Crystal record: Ni5Te8 (P-3m1)

Ni5Te8 was modelled from Cr5Te8 (P-3m1) by replacing Cr by Ni.

Method
The geometry is from PBE (GPAW, 600 eV cutoff) under symmetry constraints. Values from the machine-learned potential PET-OMat-S follow a separate relaxation.

Computing times, on virtual CPUs of a shared server
Method | k-points | One run
PBE (GPAW) | 5×5×5 | 2.5 min on 6 CPUs
PET-OMat-S | n/a | under 1 s on 1 CPU
One run is the wall time to compute the 13-atom cell from scratch, at fixed geometry with those k-points, plus any analysis of its bands, orbitals and charges, which differs between methods.

The density of states is a broadened average over interpolated bands, and can be 20% or more from the value at the Fermi level itself. The properties listed below are for a state with no moment on Ni.

Properties
Method | Formation energy (eV/atom) | Volume per atom (Å³) | Bulk modulus (GPa) | Density of states within 0.4 eV of E_F (states/eV per atom)
PBE | −0.223 | 21.78 | n/a | 0.59
PET-OMat-S | −0.221 | 21.58 | 60 | n/a

It has no band gap in PBE, and the states at the Fermi level are mainly Ni d and Te p.

Stability
At 0 K, PET-OMat-S finds no imaginary vibration in a supercell of 26 atoms.

Structure
Trigonal, P-3m1 (No. 164), with a = 7.830 Å, c = 5.333 Å
Ni 3e (0, 1/2, 0), 1b (0, 0, 1/2), 1a (0, 0, 0)
Te 2d (2/3, 1/3, 0.242), 6i (0.1684, 0.3367, 0.245)